Relaxed structures: Cu2SiSe3

In Cu2SiSe3, a fraction x of the Cu atoms was replaced by Ag. Every composition used one cell of 12 atoms with 4 of these sites, and the atoms and the lattice relaxed.

Cu2SiSe3 (Cm), relaxed in PBEsol (GPAW):
{"group": "Cm", "cell": {"a": 6.724, "b": 11.496, "c": 3.9, "beta": 125.44}, "sites": [["Cu", "4b", 0.4013, 0.3358, 0.9367], ["Se", "2a", 0.1719, 0, 0.2072], ["Se", "4b", 0.1573, 0.3328, 0.1927], ["Si", "2a", 0.435, 0, 0.9704]]}

Cu3AgSi2Se6 (P1), relaxed in PBEsol (GPAW):
12
Lattice="3.4125 5.8162 -0.0385 3.4197 -5.8255 -0.0412 2.2219 0.0021 -6.4614" pbc="T T T"
Se 5.384 -4.84 -4.259
Se 5.642 -1.143 -4.295
Se 5.595 3.023 -4.288
Si 4.509 4.852 -3.516
Ag 4.386 0.931 -3.399
Cu 4.338 -2.917 -3.325
Se 4.382 -2.958 -0.98
Se 1.058 -1.004 -1.029
Se 4.372 0.937 -0.841
Cu 3.266 -4.943 -0.181
Si 3.39 -1.025 -0.247
Cu 3.208 2.945 -0.19

CuAgSiSe3 (P1), relaxed in r2SCAN (VASP):
12
Lattice="3.5074 5.9203 -0.1248 3.532 -5.94 -0.1497 2.4718 -0.0135 -6.5956" pbc="T T T"
Se 5.962 -1.212 -4.547
Se 5.833 3.085 -4.454
Se 5.597 -4.974 -4.283
Si 4.747 4.9 -3.666
Ag 4.663 0.879 -3.604
Cu 4.548 -2.93 -3.531
Se 4.61 -2.838 -1.169
Se 1.207 -1.195 -1.112
Se 4.349 0.963 -0.973
Si 3.523 -1.023 -0.38
Ag 3.439 -5.044 -0.319
Cu 3.3 3.007 -0.221

CuAgSiSe3 (P1), relaxed in PBEsol (GPAW):
12
Lattice="3.4743 5.8744 -0.0815 3.4941 -5.8915 -0.1061 2.3669 -0.0126 -6.5561" pbc="T T T"
Se 5.832 -1.184 -4.457
Se 5.737 3.027 -4.384
Se 5.523 -4.911 -4.235
Si 4.649 4.863 -3.596
Cu 4.457 -2.907 -3.464
Ag 4.554 0.873 -3.531
Se 4.564 -2.85 -1.118
Se 1.165 -1.169 -1.085
Se 4.329 0.978 -0.945
Ag 3.381 -5.003 -0.265
Si 3.475 -1.013 -0.33
Cu 3.263 2.982 -0.174
